Crystal record: Ba2SnVO6 (P4/mmm)

This crystal was modelled from Sr2TiVO6 (P4/mmm; itself made from SrTiO3 by substitution) by replacing Sr by Ba, then replacing Ti by Sn.

How was it computed?
We optimised the atoms and lattice with plane-wave PBE in VASP, keeping the symmetry. We then ran rSCAN (VASP) on the result. For comparison we relaxed it with the machine-learned potential PET-OMat-S.

Computing times, on virtual CPUs of a shared server
Method | k-points | One run
PBE (VASP) | 6×6×8 | 2.4 min on 6 CPUs
rSCAN (VASP) | 6×6×8 | 4.1 min on 8 CPUs
PET-OMat-S | n/a | under 1 s on 1 CPU
One run is the wall time to compute the 10-atom cell from scratch, at fixed geometry with those k-points, plus any analysis of its bands, orbitals and charges, which differs between methods.

A machine-learned potential finds that this structure, once disturbed, distorts and gains at least 8 meV per atom. The density of states is a broadened average over interpolated bands, and can be 20% or more from the value at the Fermi level itself. PBE often misses the gap of magnetic compounds like this one. The spins were started parallel, and another order may lie lower.

What does the calculation predict?
Property | PBE | PET-OMat-S | rSCAN
Formation energy (eV/atom) | −2.407 | n/a | n/a
Spin moment per atom (μB) | 0.10 | n/a | 0.10
Volume per atom (Å³) | 13.54 | 13.78 | n/a
Density of states at E_F (states/eV per atom) | 0.32 | n/a | 0.18

It has no band gap in PBE, and the states at the Fermi level are mainly V d.

What is known of its stability?
At 0 K, PET-OMat-S finds it unstable, with imaginary vibration at the zone centre (down to 486i cm⁻¹).

Where are the atoms?
The crystal is tetragonal, P4/mmm (No. 123), with a = 5.764 Å, c = 4.076 Å. Its sites are O 1a (0, 0, 0), 4k (0.242, 0.242, 1/2), 1c (1/2, 1/2, 0); Sn 1d (1/2, 1/2, 1/2); V 1b (0, 0, 1/2); Ba 2f (0, 1/2, 0).